Relaxed structures from a DFT study of W on Li's site in LiNbO3 (R3c)

They can include metastable forms and reference structures, such as a clean host or a free molecule. Learned potentials proposed many of the starting structures, and made any amorphous part.

A periodic cell (Li15Nb16O48W, charge +2, net moment 3 μB), relaxed in HSE06:
80
Lattice="-5.1376 -8.8986 0 -10.2753 0 0 -5.1376 -2.9662 -9.2559" pbc="T T T"
W -5.132 -2.957 -9.092
Nb -17.882 -10.337 -8.573
Nb -12.908 -10.308 -8.574
Nb -15.426 -6.017 -8.571
Nb -10.269 -5.921 -8.535
O -14.479 -10.584 -7.657
O -9.371 -10.569 -7.712
O -12.207 -8.865 -7.661
O -17.331 -8.845 -7.652
O -14.413 -7.244 -7.651
O -9.25 -7.221 -7.664
O -11.908 -6.166 -7.67
O -6.758 -6.131 -7.667
O -14.739 -4.378 -7.71
O -9.657 -4.39 -7.664
O -11.848 -2.774 -7.662
O -6.695 -2.825 -7.707
Li -10.264 -8.859 -6.972
Li -12.814 -4.46 -6.973
Li -7.729 -4.455 -6.971
Li -15.404 -8.894 -6.865
Nb -12.832 -7.396 -6.209
Nb -7.712 -7.402 -6.209
Nb -10.268 -2.966 -6.209
Nb -5.133 -2.956 -6.138
O -16.034 -10.334 -5.357
O -13.846 -8.711 -5.356
O -8.714 -8.714 -5.355
O -13.47 -5.878 -5.354
O -10.928 -10.335 -5.326
O -16.35 -7.624 -5.347
O -11.199 -7.621 -5.33
O -8.334 -5.871 -5.338
O -11.283 -4.274 -5.338
O -6.119 -4.286 -5.321
O -8.635 -3.177 -5.347
O -13.766 -3.146 -5.319
Li -12.877 -10.375 -4.662
Li -17.957 -10.334 -4.656
Li -15.382 -5.953 -4.662
Li -10.266 -5.923 -4.685
Nb -15.405 -8.887 -3.91
Nb -10.293 -8.865 -3.913
Nb -7.708 -4.469 -3.913
Nb -12.804 -4.429 -3.914
O -11.899 -9.096 -3.017
O -6.773 -9.115 -3.049
O -14.776 -7.363 -3.042
O -9.634 -7.36 -3.019
O -11.836 -5.755 -3.016
O -6.717 -5.75 -3.01
O -9.344 -4.658 -3.022
O -4.197 -4.659 -3.042
O -12.199 -2.931 -3.014
O -7.069 -2.92 -3.039
O -9.263 -1.302 -3.043
O -4.135 -1.298 -3.039
Li -12.864 -7.419 -2.371
Li -7.677 -7.427 -2.373
Li -10.264 -2.938 -2.368
Li -5.13 -2.956 -2.34
Nb -10.27 -5.921 -1.647
Nb -5.075 -5.861 -1.645
Nb -7.682 -1.549 -1.645
Nb -2.644 -1.452 -1.643
O -13.525 -8.874 -0.735
O -8.353 -8.831 -0.744
O -6.085 -7.269 -0.737
O -11.271 -7.235 -0.717
O -13.754 -6.13 -0.733
O -8.638 -6.131 -0.709
O -10.906 -4.399 -0.719
O -5.756 -4.403 -0.724
O -8.714 -2.805 -0.741
O -3.575 -2.774 -0.726
O -6.08 -1.696 -0.717
O -11.206 -1.625 -0.731
Li -7.663 -4.418 -0.009
Li -2.597 -4.418 -0.012
Li -5.132 -0.029 -0.008

A periodic cell (Li15Nb16O48W, charge +1, net moment 2 μB), relaxed in HSE06:
80
Lattice="-5.1376 -8.8986 0 -10.2753 0 0 -5.1376 -2.9662 -9.2559" pbc="T T T"
Li -17.973 -7.446 -9.248
W -10.115 -11.742 -8.979
Nb -18.071 -10.482 -8.656
Nb -12.9 -10.312 -8.563
Nb -15.413 -5.997 -8.576
Nb -10.278 -5.908 -8.541
O -14.484 -10.578 -7.665
O -12.213 -8.854 -7.653
O -11.915 -6.156 -7.67
O -6.739 -6.1 -7.673
O -14.688 -4.37 -7.7
O -9.665 -4.371 -7.687
O -11.898 -2.802 -7.676
O -6.682 -2.806 -7.698
O -17.423 -8.801 -7.643
O -14.417 -7.231 -7.649
O -9.29 -7.192 -7.645
O -9.465 -10.455 -7.523
Li -15.475 -8.914 -6.95
Li -12.816 -4.465 -6.951
Li -7.73 -4.473 -6.96
Li -10.298 -8.8 -6.913
Nb -7.669 -7.524 -6.293
Nb -12.841 -7.397 -6.205
Nb -10.304 -2.955 -6.241
Nb -5.141 -2.918 -6.117
O -16.059 -10.333 -5.374
O -13.841 -8.719 -5.36
O -8.315 -5.874 -5.364
O -8.672 -3.184 -5.375
O -8.727 -8.704 -5.315
O -16.334 -7.633 -5.35
O -11.206 -7.622 -5.327
O -13.471 -5.879 -5.342
O -11.3 -4.278 -5.344
O -6.126 -4.29 -5.333
O -13.776 -3.138 -5.28
O -10.963 -10.344 -5.238
Li -15.395 -5.945 -4.681
Li -10.246 -5.939 -4.706
Li -7.764 -1.513 -4.67
Li -7.69 -10.335 -4.632
Nb -7.744 -4.561 -3.992
Nb -15.401 -8.888 -3.923
Nb -10.274 -8.876 -3.886
Nb -12.793 -4.422 -3.907
O -7.075 -2.938 -3.081
O -9.264 -1.33 -3.09
O -11.893 -9.085 -3.01
O -6.763 -9.114 -3.05
O -14.772 -7.369 -3.047
O -9.634 -7.349 -3
O -11.839 -5.751 -3.006
O -6.711 -5.771 -3.009
O -9.342 -4.661 -3.044
O -4.195 -4.652 -3.038
O -12.177 -2.929 -2.992
O -4.106 -1.28 -2.997
Li -12.865 -7.439 -2.382
Li -7.687 -7.434 -2.37
Li -10.229 -2.974 -2.384
Li -5.11 -2.948 -2.366
Nb -5.088 -5.855 -1.661
Nb -7.651 -1.628 -1.726
Nb -10.281 -5.945 -1.611
Nb -2.57 -1.448 -1.598
O -13.528 -8.905 -0.855
O -13.75 -6.115 -0.768
O -8.697 -2.816 -0.752
O -6.059 -1.709 -0.755
O -8.325 -8.825 -0.735
O -6.043 -7.266 -0.69
O -11.25 -7.202 -0.692
O -8.614 -6.13 -0.705
O -10.889 -4.356 -0.728
O -5.755 -4.395 -0.733
O -3.518 -2.767 -0.703
O -11.125 -1.512 -0.697
Li -7.667 -4.424 -0.015
Li -5.165 -0.012 -0.014

A periodic cell (Li15Nb16O48W, charge +2, atomic moments summing to 0.9 μB), relaxed in r2SCAN:
80
Lattice="-5.1376 -8.8986 0 -10.2753 0 0 -5.1376 -2.9662 -9.2559" pbc="T T T"
Li -7.758 -7.396 -9.232
Li -10.218 -2.974 -9.244
W -10.482 -11.76 -9.031
Nb -12.73 -10.383 -8.654
Nb -17.883 -10.367 -8.604
Nb -15.447 -6.042 -8.547
Nb -10.293 -5.944 -8.537
O -14.513 -10.631 -7.679
O -9.487 -10.617 -7.733
O -12.112 -8.865 -7.681
O -9.289 -7.301 -7.659
O -11.982 -6.139 -7.696
O -6.832 -6.133 -7.652
O -9.609 -4.419 -7.663
O -14.786 -4.337 -7.739
O -11.901 -2.849 -7.663
O -17.332 -8.871 -7.643
O -14.442 -7.318 -7.638
O -6.726 -2.967 -7.522
Li -12.837 -4.464 -6.971
Li -15.391 -8.948 -6.908
Li -10.262 -8.902 -6.947
Li -7.76 -4.515 -6.913
Nb -10.189 -2.883 -6.303
Nb -12.835 -7.44 -6.247
Nb -7.736 -7.422 -6.202
Nb -5.175 -3.009 -6.059
O -16.084 -10.314 -5.371
O -13.831 -8.788 -5.372
O -16.324 -7.607 -5.364
O -13.499 -5.879 -5.386
O -11.259 -4.324 -5.371
O -13.711 -3.113 -5.352
O -11.001 -10.351 -5.277
O -8.728 -8.796 -5.346
O -11.154 -7.603 -5.336
O -8.399 -5.878 -5.321
O -8.594 -3.175 -5.323
O -6.097 -4.404 -5.225
Li -17.952 -10.346 -4.709
Li -15.348 -6.001 -4.673
Li -10.268 -5.911 -4.692
Li -7.762 -1.494 -4.601
Nb -12.693 -4.432 -4.013
Nb -15.417 -8.886 -3.926
Nb -10.331 -8.843 -3.919
Nb -7.73 -4.467 -3.886
O -6.82 -9.096 -3.062
O -14.724 -7.323 -3.104
O -4.217 -4.589 -3.098
O -11.97 -9.054 -3
O -9.597 -7.361 -2.991
O -11.867 -5.822 -3.036
O -6.762 -5.81 -2.974
O -9.423 -4.643 -3.01
O -12.128 -2.913 -3.002
O -7.078 -2.903 -2.997
O -9.295 -1.351 -3.04
O -4.191 -1.367 -3.025
Li -12.876 -7.389 -2.366
Li -7.682 -7.445 -2.373
Li -10.252 -2.951 -2.352
Li -5.207 -2.936 -2.319
Nb -5.025 -5.75 -1.764
Nb -2.701 -1.502 -1.709
Nb -10.261 -5.916 -1.618
Nb -7.735 -1.494 -1.604
O -6.015 -7.335 -0.88
O -8.365 -8.83 -0.769
O -5.828 -4.355 -0.761
O -13.733 -8.83 -0.726
O -11.313 -7.321 -0.732
O -13.756 -6.1 -0.727
O -8.661 -6.091 -0.671
O -10.998 -4.358 -0.717
O -3.578 -2.853 -0.731
O -8.755 -2.831 -0.725
O -6.081 -1.628 -0.701
O -11.219 -1.506 -0.611
Li -7.68 -4.44 -0.008
